Relaxed structures: Hf

The crystal structure of Hf was changed from hcp to fcc or bcc. The composition was held, and the atoms and the lattice relaxed within each structure's symmetry.

Hf (P63/mmc), relaxed in optB86b-vdW (VASP):
{"group": "P6_3/mmc", "cell": {"a": 3.174, "c": 5.018}, "sites": [["Hf", "2c", "1/3", "2/3", 0.25]]}

Hf (Fm-3m), relaxed in optB86b-vdW (VASP):
{"group": "Fm-3m", "cell": {"a": 4.439}, "sites": [["Hf", "4a", 0, 0, 0]]}

Hf (Im-3m), unstable to distortion according to a learned potential, relaxed in optB86b-vdW (VASP):
{"group": "Im-3m", "cell": {"a": 3.506}, "sites": [["Hf", "2a", 0, 0, 0]]}
